Computed properties of ZnCu2SnO4 (P4mm)

ZnCu2SnO4 was built from MgCu2SnO4 (P4mm; itself made from SnO by substitution) by replacing Mg by Zn.

VASP relaxed the cell in rev-vdW-DF2, with PBE PAW potentials (O, Cu, Zn, Sn_d), a 520 eV cutoff, Gaussian smearing of 0.1 eV.

Computing times, on virtual CPUs of a shared server
Method | k-points | One run
rev-vdW-DF2 (VASP) | 9×9×5 | 1.7 min on 4 CPUs
One run is the wall time to compute the 8-atom cell from scratch, at fixed geometry with those k-points, plus any analysis of its bands, orbitals and charges, which differs between methods.

A machine-learned potential finds that this structure, once disturbed, distorts and gains at least 35 meV per atom. The density of states is a broadened average over interpolated bands, and can be 20% or more from the value at the Fermi level itself. The orbitals' densities at the program's own Fermi level add up to more than the rev-vdW-DF2 density of states. Two such values in three are over 10% too low, and some by half.

Property | rev-vdW-DF2
Formation energy (eV/atom) | −0.916
Volume per atom (Å³) | 13.93
Density of states at E_F (states/eV per atom) | 0.28

It has no band gap in rev-vdW-DF2, and the states at the Fermi level are mainly Cu d and O p.

Tetragonal, P4mm (No. 99), with a = 3.857 Å, c = 7.492 Å
O 2c (0, 1/2, 0.020), 2c (0, 1/2, 0.443)
Zn 1a (0, 0, 0.092)
Cu 1b (1/2, 1/2, 0.397), 1b (1/2, 1/2, 0.981)
Sn 1a (0, 0, 0.604)